Relaxed structures: Ba2ScFeO6

One point defect at a time was put into Ba2ScFeO6: Sc vacancy; O interstitial. The perfect cell has 40 atoms. Its lattice was held, and the atoms relaxed.

Ba2ScFeO6 (Fm-3m), spin-polarized, not the ground state, relaxed in r2SCAN+rVV10:
{"group": "Fm-3m", "cell": {"a": 7.965}, "sites": [["Ba", "8c", 0.25, 0.25, 0.25], ["Fe", "4a", 0, 0, 0], ["O", "24e", 0, 0, 0.2352], ["Sc", "4b", 0, 0, 0.5]]}

A neutral Sc vacancy in Ba2ScFeO6 (Fm-3m), 40-atom cell, spin-polarized, not the ground state, relaxed in r2SCAN:
{"group": "Pm-3m", "cell": {"a": 7.992}, "sites": [["Ba", "8g", 0.257, 0.257, 0.257], ["Fe", "1a", 0, 0, 0], ["Fe", "3c", 0, 0.5, 0.5], ["O", "6e", 0, 0, 0.235], ["O", "6f", 0.2223, 0.5, 0.5], ["O", "12h", 0, 0.2635, 0.5], ["Sc", "3d", 0, 0, 0.5]]}

A neutral Sc vacancy in Ba2ScFeO6 (Fm-3m), 40-atom cell, spin-polarized, not the ground state, relaxed in r2SCAN+rVV10:
{"group": "Pm-3m", "cell": {"a": 7.965}, "sites": [["Ba", "8g", 0.2569, 0.2569, 0.2569], ["Fe", "1a", 0, 0, 0], ["Fe", "3c", 0, 0.5, 0.5], ["O", "6e", 0, 0, 0.2351], ["O", "6f", 0.2233, 0.5, 0.5], ["O", "12h", 0, 0.2635, 0.5], ["Sc", "3d", 0, 0, 0.5]]}

A neutral O interstitial in Ba2ScFeO6 (Fm-3m), 40-atom cell, spin-polarized, not the ground state, relaxed in r2SCAN:
41
Lattice="0 7.9916 0 0 0 7.9916 7.9916 0 0" pbc="T T T"
O 7.988 1.824 0.033
Sc 0.01 3.947 0.005
O 2.113 3.947 0.021
Fe 4.024 3.947 0.025
O 7.988 6.07 0.033
Sc 4.028 7.943 0.048
O 6.111 7.943 0.04
Fe 7.982 7.943 0.044
O 4.003 2.049 0.062
O 5.917 3.947 0.099
O 4.003 5.845 0.062
O 1.872 7.943 0.074
O 3.992 3.947 1.926
O 7.974 7.943 1.91
Ba 1.998 1.906 1.998
Ba 5.991 1.932 2.008
Ba 1.998 5.988 1.998
Ba 5.991 5.962 2.008
O 7.899 3.947 2.135
O 3.99 7.943 2.152
O 1.67 3.947 3.674
Sc 4.102 3.947 3.926
O 3.995 1.817 4.022
O 7.921 2.056 4.022
O 6.065 3.947 4.042
Fe 7.844 3.947 3.994
O 7.921 5.838 4.022
O 3.995 6.077 4.022
O 2.097 7.943 4.028
Fe 4 7.943 4.025
O 5.859 7.943 4.032
Sc 7.978 7.943 4.023
O 2.373 3.947 4.883
O 7.952 3.947 5.849
O 4.004 7.943 5.923
Ba 5.99 1.932 6.039
Ba 5.99 5.962 6.039
Ba 2.001 1.832 6.098
Ba 2.001 6.062 6.098
O 7.978 7.943 6.159
O 4.176 3.947 6.275

A neutral O interstitial in Ba2ScFeO6 (Fm-3m), 40-atom cell, spin-polarized, not the ground state, relaxed in PBEsol:
41
Lattice="0 7.9325 0 0 0 7.9325 7.9325 0 0" pbc="T T T"
O 7.931 1.815 0.033
O 2.098 3.918 0.01
Fe 3.993 3.918 0.024
O 7.931 6.021 0.033
Sc 4.001 7.884 0.05
O 6.062 7.884 0.04
Fe 7.923 7.884 0.045
O 3.972 2.031 0.058
O 5.88 3.918 0.105
O 3.972 5.805 0.058
O 1.865 7.884 0.079
O 3.957 3.918 1.904
O 7.913 7.884 1.901
Ba 1.984 1.891 1.981
Ba 5.948 1.921 1.993
Ba 1.984 5.945 1.981
Ba 5.948 5.915 1.993
O 7.856 3.918 2.114
O 3.96 7.884 2.132
O 1.671 3.918 3.665
Sc 4.065 3.918 3.906
O 3.959 1.813 3.991
O 7.859 2.035 3.991
O 6.013 3.918 4.002
Fe 7.787 3.918 3.959
O 7.859 5.801 3.991
O 3.959 6.023 3.991
O 2.078 7.884 3.996
Fe 3.967 7.884 3.996
O 5.816 7.884 4.002
Sc 7.915 7.884 3.991
O 2.35 3.918 4.883
O 7.885 3.918 5.811
O 3.973 7.884 5.881
Ba 5.947 1.918 5.991
Ba 5.947 5.918 5.991
Ba 1.983 1.804 6.059
Ba 1.983 6.031 6.059
O 7.921 7.884 6.109
O 4.169 3.918 6.211
Sc 0.013 3.918 7.929

A neutral O interstitial in Ba2ScFeO6 (Fm-3m), 40-atom cell, spin-polarized, not the ground state, relaxed in r2SCAN+rVV10:
41
Lattice="0 7.965 0 0 0 7.965 7.965 0 0" pbc="T T T"
O 7.961 1.818 0.034
Sc 0.012 3.934 0.003
O 2.107 3.934 0.016
Fe 4.011 3.934 0.023
O 7.961 6.049 0.034
Sc 4.012 7.916 0.049
O 6.09 7.916 0.04
Fe 7.954 7.916 0.045
O 3.99 2.042 0.059
O 5.897 3.934 0.099
O 3.99 5.826 0.059
O 1.867 7.916 0.076
O 3.977 3.934 1.917
O 7.946 7.916 1.906
Ba 1.99 1.9 1.991
Ba 5.97 1.927 2.003
Ba 5.97 5.941 2.003
Ba 1.99 5.968 1.991
O 7.878 3.934 2.124
O 3.977 7.916 2.144
O 1.673 3.934 3.661
Sc 4.083 3.934 3.92
O 3.979 1.814 4.01
O 7.899 2.05 4.009
O 6.046 3.934 4.025
Fe 7.821 3.934 3.98
O 7.899 5.818 4.009
O 3.979 6.054 4.01
O 2.09 7.916 4.013
Fe 3.985 7.916 4.012
O 5.841 7.916 4.018
Sc 7.95 7.916 4.009
O 2.361 3.934 4.879
O 7.925 3.934 5.832
O 3.992 7.916 5.904
Ba 5.971 1.926 6.019
Ba 5.971 5.941 6.019
Ba 1.992 1.823 6.078
Ba 1.992 6.045 6.078
O 7.95 7.916 6.137
O 4.167 3.934 6.245
